Orthorhombic Ti3NiGe2Si2 from first principles

The starting structure is that of TiSi (Pmm2), with 1/2 of the Si replaced by Ge and 1/4 of the Ti replaced by Ni in one ordered arrangement.

r2SCAN: meta-GGA DFT (VASP), gave the structure
PBEsol: plane-wave DFT (GPAW), relaxed for itself
MACE-MPA-0: machine-learned potential, relaxed for itself
rev-vdW-DF2: plane-wave DFT (VASP), at the r2SCAN geometry

Computing times, on virtual CPUs of a shared Intel Xeon server
Method | k-points | One run
r2SCAN (VASP) | 10×6×8 | not given
r2SCAN (GPAW) | 10×6×8 | 3.7 min on 8 CPUs
PBEsol (GPAW) | 10×6×8 | 2.8 min on 8 CPUs
rev-vdW-DF2 (VASP) | 10×6×8 | not given
r2SCAN-L (VASP) | 10×6×8 | not given
MACE-MPA-0 | n/a | under 1 s on 1 CPU
One run is the wall time to compute the 8-atom cell from scratch, at fixed geometry with those k-points, plus any analysis of its bands, orbitals and charges, which differs between methods.

A machine-learned potential finds that this structure, once disturbed, distorts and gains at least 44 meV per atom. The properties listed below are for a state with no moment on Ni. The density of states is a broadened average over interpolated bands, and can be 20% or more from the value at the Fermi level itself.

The crystal is orthorhombic (Pmm2). Its primitive cell in JSON:
{"lattice_angstrom": [[3.6753, 0.0, 0.0], [0.0, 6.8101, 0.0], [0.0, 0.0, 4.7291]], "species": ["Si", "Si", "Ti", "Ti", "Ti", "Ni", "Ge", "Ge"], "fractional": [[0.5, 0.2186, 0.0022], [0.5, 0.7814, 0.0022], [0.0, 0.5, 0.1074], [0.5, 0.5, 0.6171], [0.5, 0.0, 0.4685], [0.0, 0.0, 0.0035], [0.0, 0.7548, 0.6025], [0.0, 0.2452, 0.6025]]}

Method | Formation energy (eV/atom) | Volume per atom (Å³) | Density of states at E_F (states/eV per atom)
r2SCAN | −0.390 | 14.80 | 0.48
PBEsol | −0.472 | 14.46 | 0.57
MACE-MPA-0 | −0.398 | 14.82 | n/a
rev-vdW-DF2 | n/a | n/a | 0.55

It has no band gap in r2SCAN, and the states at the Fermi level are mainly Ti d.

At 0 K, MACE-MPA-0 finds it unstable against strain.